RbCuF6 (R-3m)

This crystal was built from KAgF6 (R-3m) by replacing K by Rb, then replacing Ag by Cu.

Structure relaxed by HSE06 in the program VASP. Also run on that structure: rSCAN (GPAW). Relaxed separately: r2SCAN (VASP) and the machine-learned potential PET-MAD-S 1.6.

Computing times, on virtual CPUs of a shared AMD EPYC server
Method | k-points | One run
HSE06 (VASP) | 3×3×3 | not given
r2SCAN (VASP) | 5×5×5 | not given
rSCAN (GPAW) | 5×5×5 | 2 min on 2 CPUs
MGGAC (VASP) | 5×5×5 | not given
ωB97X (VASP) | 3×3×3 | not given
PET-MAD-S 1.6 | n/a | under 1 s on 1 CPU
PBEsol+DMFT (w2dynamics) | 8×8×8 | not given
One run is the wall time to compute the 8-atom cell from scratch, at fixed geometry with those k-points, plus any analysis of its bands, orbitals and charges, which differs between methods. Semilocal runs correct the energies, forces and stresses of HSE06 (VASP) for a coarse k-mesh, and a single run's time leaves them out. DMFT's k-points and times are for primitive cells, which can have fewer atoms, and one run covers its bands and all the iterations of its loop.

The HSE06 k-mesh is coarse, which can put its gap about 0.05 eV off.

data_RbCuF6
_symmetry_space_group_name_H-M 'R-3m'
_symmetry_Int_Tables_number 166
_cell_length_a 7.73
_cell_length_b 7.73
_cell_length_c 7.476
_cell_angle_alpha 90
_cell_angle_beta 90
_cell_angle_gamma 120
loop_
_atom_site_label
_atom_site_fract_x
_atom_site_fract_y
_atom_site_fract_z
F1 0.2134 0.1067 0.3618
Rb1 0 0 0
Cu1 0 0 0.5

Cu has 6 F at 1.76 Å.

Property | Method and value
Band gap (eV) | HSE06 gives 2.54, r2SCAN gives 0.80, rSCAN gives 0.98
Formation energy (eV/atom) | HSE06 gives −1.303, r2SCAN gives −1.598, PET-MAD-S 1.6 gives −1.649
Volume per atom (Å³) | HSE06 gives 16.12, r2SCAN gives 14.91, PET-MAD-S 1.6 gives 15.07
Bulk modulus (GPa) | PET-MAD-S 1.6 gives 21
Harmonic-mean hole mass (m_e) | HSE06 gives 4.80, r2SCAN gives 4.11, rSCAN gives 4.93
Shear modulus (GPa) | PET-MAD-S 1.6 gives 7
Debye temperature from elasticity (K) | PET-MAD-S 1.6 gives 185

In HSE06 the gap is indirect; the valence edge is mainly F p. ωB97X typically makes a semiconductor's gap 4.2 eV too wide. The hybrid ωB97X in the program VASP disagrees on the band gap, giving 7.59 eV. Dynamical mean-field theory (PBEsol+DMFT in w2dynamics; U = 9.4 eV and J = 0.98 eV on Cu d; a static U of 12 eV on F p) describes the paramagnet at 600 K. Such results depend on U and J, and a gap is typically 0.6 eV off. The paramagnet is an insulator, whose states are 1% Cu d just below the gap and 32% just above. It has a gap of about 2.5 eV and no large unscreened d moment.

At 0 K, PBEsol in the program VASP finds it unstable, with imaginary vibration at the zone centre (down to 45i cm⁻¹).